Cs2Rb2TeSe (Imma)

Cs2Rb2TeSe was modelled from CsRbTe (P4/nmm) by replacing 50% of the Te by Se in an ordered pattern.

r2SCAN: meta-GGA DFT (VASP), gave the structure
G0W0@HSE06: many-body GW (VASP), at the r2SCAN geometry
PBEsol: plane-wave DFT (GPAW), relaxed for itself
SevenNet-0: machine-learned potential, relaxed for itself

Computing times, on virtual CPUs of a shared AMD EPYC server
Method | k-points | One run
r2SCAN (VASP) | 3×3×3 | not given
r2SCAN (GPAW) | 3×3×3 | 9.8 min on 8 CPUs
PBEsol (GPAW) | 3×3×3 | 4.3 min on 2 CPUs
r2SCAN+D3(BJ) (GPAW) | 3×3×3 | 13 min on 4 CPUs
TASK (VASP) | 3×3×3 | not given
HSE06 (VASP) | 2×2×2 | not given
DSH (VASP) | 2×2×2 | not given
G0W0@HSE06 (VASP) | 1×1×1 | not given
evGW0@r2SCAN (VASP) | 1×1×1 | not given
SevenNet-0 | n/a | under 1 s on 1 CPU
One run is the wall time to compute the 12-atom cell from scratch, at fixed geometry with those k-points, plus any analysis of its bands, orbitals and charges, which differs between methods. One run of DSH (VASP) leaves out the run for its permittivity.

The G0W0@HSE06 gap is rough, as its basis and k-mesh aren't fully converged. Spin-orbit coupling is left out of the properties listed below, though the crystal holds Te.

The crystal is orthorhombic, Imma (No. 74), with a = 8.511 Å, b = 8.528 Å, c = 16.941 Å. Its sites are Rb 8f (0.265, 0, 0); Se 4e (0, 1/4, 0.3820); Te 4e (0, 3/4, 0.1177); Cs 8g (1/4, 0.014, 1/4).

At 0 K, PBEsol finds no imaginary vibration at the zone centre. Its r2SCAN energy of mixing from CsRbTe and CsRbSe in the P4/nmm structure is +6 meV/atom.

Property | r2SCAN | G0W0@HSE06 | PBEsol | SevenNet-0
Band gap (eV) | 2.20 | 3.34 | 1.85 | n/a
Formation energy (eV/atom) | −1.242 | n/a | −1.035 | −1.061
Volume per atom (Å³) | 51.23 | n/a | 48.71 | 52.15
Bulk modulus (GPa) | 13 | n/a | 13 | 11
Harmonic-mean electron mass (m_e) | 0.333 | n/a | 0.313 | n/a
Shear modulus (GPa) | 5 | n/a | 5 | 4

In r2SCAN the gap is nearly direct in this ordered cell; the valence edge is mainly Se p and Te p; the conduction edge is mainly Cs s, Te s and Rb s. The self-consistent evGW0@r2SCAN in the program VASP gives a band gap of 3.22 eV. TASK in the program VASP disagrees on the band gap, giving 4.28 eV.